Crystal record: Ti8Si2CN3 (Cm)

Ti8Si2CN3 was built from Ti4SiN2 (Cmcm) by replacing 25% of the N by C in an ordered pattern.

How was it computed?
The geometry is from r2SCAN (our DFT code, 500 eV cutoff) under symmetry constraints. Values from the hybrid HSE06 (our DFT code) follow a separate relaxation.

Computing times, on virtual CPUs of a shared AMD EPYC server
Method | k-points | One run
r2SCAN (our DFT code) | 11×11×3 | 3 min on 1 CPU
r2SCAN (VASP) | 11×11×3 | not given
r2SCAN (our DFT code, second run) | 11×11×3 | 2.2 min on 1 CPU
HSE06 (our DFT code) | 10×10×3 | 1.7 min on 8 CPUs
HSEsol (our DFT code) | 10×10×3 | 1.7 min on 8 CPUs
PBEsol+DMFT (w2dynamics) | 12×12×4 | not given
One run is the wall time to compute the 14-atom cell from scratch, at fixed geometry with those k-points, plus any analysis of its bands, orbitals and charges, which differs between methods. DMFT's k-points and times are for primitive cells, which can have fewer atoms, and one run covers its bands and all the iterations of its loop.

The formation energy's elemental references include diamond-cubic C. HSE06 tends to make a metal's bands too wide and its moments too large, so a GGA is often nearer to measurement. The density of states is a broadened average over interpolated bands, and can be 20% or more from the value at the Fermi level itself.

Where are the atoms?
data_Ti8Si2CN3
_symmetry_space_group_name_H-M 'Cm'
_symmetry_Int_Tables_number 8
_cell_length_a 10.193
_cell_length_b 3.144
_cell_length_c 10.683
_cell_angle_alpha 90
_cell_angle_beta 90.15
_cell_angle_gamma 90
loop_
_atom_site_label
_atom_site_fract_x
_atom_site_fract_y
_atom_site_fract_z
C1 0.3656 0 0.0608
N1 0.6361 0 0.9371
N2 0.6344 0 0.562
N3 0.3649 0 0.4399
Si1 0.1095 0 0.2508
Si2 0.8924 0 0.7493
Ti1 0.9997 0 0.998
Ti2 0.9995 0 0.5014
Ti3 0.4185 0 0.253
Ti4 0.5815 0 0.7485
Ti5 0.2623 0 0.6059
Ti6 0.7369 0 0.3961
Ti7 0.7364 0 0.1056
Ti8 0.2623 0 0.8916

What does the calculation predict?
Formation energy (eV/atom): r2SCAN gives −1.318, HSE06 gives −1.294
Volume per atom (Å³): r2SCAN gives 12.23, HSE06 gives 12.04
Density of states within 0.4 eV of E_F (states/eV per atom): r2SCAN gives 0.47, HSE06 gives 0.35

It has no band gap in r2SCAN, and the states at the Fermi level are mainly Ti d. It has none in HSE06 or HSEsol either. Dynamical mean-field theory (PBEsol+DMFT in w2dynamics; U = 4.6 eV and J = 0.57 eV on Ti d; a static U of 6 eV on N p) describes the paramagnet at 600 K. Such results depend on U and J, and some true Mott insulators stay metals. The paramagnet is a Fermi liquid. It has a mass enhancement of 1.2 and no large unscreened d moment.

What is known of its stability?
At 0 K, the machine-learned potential PET-OMAD-S finds no imaginary vibration in a supercell of 56 atoms. Its r2SCAN energy of mixing from Ti4SiN2 and Ti4SiC2 in the Cmcm structure is −7 meV/atom.